Relaxed structures: HfSe2

Films of HfSe2 with (001) faces were cut to different thicknesses. Each has the bulk's composition, and bare surfaces. The in-plane lattice was held at the bulk's, and all atoms relaxed.

The (001) surface of HfSe2 (P21/c), 6.5 Å film, relaxed in PBEsol:
12
Lattice="6.2419 0 0 0 6.6468 0 0 0 18.7558" pbc="T T F"
Se 5.973 6.482 6.523
Se 2.158 1.954 7.58
Se 2.399 5.073 7.682
Hf 4.118 0.33 7.969
Se 5.359 2.633 8.563
Hf 0.919 0.144 9.048
Hf 3.06 3.467 9.708
Se 4.861 5.957 10.192
Hf 6.102 3.654 10.787
Se 1.579 1.749 11.074
Se 1.82 5.278 11.175
Se 4.247 3.159 12.233

The (001) surface of HfSe2 (P21/c), 9.7 Å film, relaxed in PBEsol:
18
Lattice="6.2419 0 0 0 6.6468 0 0 0 21.9865" pbc="T T F"
Se 6.016 0.592 6.408
Hf 3.879 6.459 7.339
Se 1.91 4.868 7.626
Se 2.609 1.914 7.73
Hf 0.758 0.327 8.93
Se 5.687 2.622 9.616
Se 4.669 5.916 9.591
Hf 3.278 3.629 9.75
Se 2.164 1.497 11.02
Se 1.362 5.15 10.967
Hf 0.247 3.018 12.236
Se 5.099 0.731 12.395
Se 4.081 4.024 12.371
Hf 2.767 6.319 13.057
Se 0.917 4.733 14.257
Se 1.615 1.779 14.36
Hf 5.888 0.188 14.647
Se 3.751 6.055 15.578

The (001) surface of HfSe2 (P21/c), 12.9 Å film, relaxed in PBEsol:
24
Lattice="6.2419 0 0 0 6.6468 0 0 0 25.2172" pbc="T T F"
Se 6.017 0.543 6.455
Hf 3.889 6.476 7.443
Se 1.931 4.876 7.641
Se 2.576 1.92 7.739
Hf 0.753 0.314 8.98
Se 5.658 2.583 9.681
Se 4.637 5.968 9.727
Hf 3.255 3.637 9.76
Se 2.19 1.487 11.016
Se 1.321 5.134 10.987
Hf 0.207 2.946 12.253
Se 4.076 3.996 12.36
Se 5.238 0.673 12.857
Hf 2.866 6.269 12.964
Se 1.752 1.81 14.23
Se 0.883 4.811 14.202
Hf 6.06 0.313 15.457
Se 4.677 2.645 15.49
Se 3.656 5.906 15.536
Hf 2.319 3.638 16.237
Se 0.497 5.244 17.478
Se 1.142 1.553 17.576
Hf 5.426 3.153 17.774
Se 3.298 3.867 18.762

The (001) surface of HfSe2 (P21/c), 16.2 Å film, relaxed in PBEsol:
30
Lattice="6.2419 0 0 0 6.6468 0 0 0 28.448" pbc="T T F"
Se 6.021 0.55 6.473
Hf 3.892 6.511 7.478
Se 1.946 4.903 7.661
Se 2.568 1.951 7.755
Hf 0.75 0.336 8.995
Se 5.658 2.605 9.693
Hf 3.266 3.66 9.785
Se 4.632 6.004 9.768
Se 2.189 1.506 11.022
Se 1.308 5.149 10.991
Hf 0.219 2.958 12.271
Se 4.081 4.023 12.396
Se 5.18 0.775 12.956
Hf 2.825 6.274 12.962
Se 1.784 1.83 14.227
Se 0.836 4.817 14.221
Hf 6.037 0.373 15.485
Se 3.682 5.872 15.492
Se 4.78 2.623 16.052
Hf 2.401 3.688 16.177
Se 0.431 5.141 17.426
Se 1.312 1.498 17.457
Se 4.229 0.643 18.68
Hf 5.596 2.987 18.663
Se 3.204 4.041 18.755
Hf 1.87 6.311 19.453
Se 0.052 4.696 20.693
Se 0.674 1.744 20.787
Hf 4.97 0.136 20.97
Se 2.841 6.097 21.975
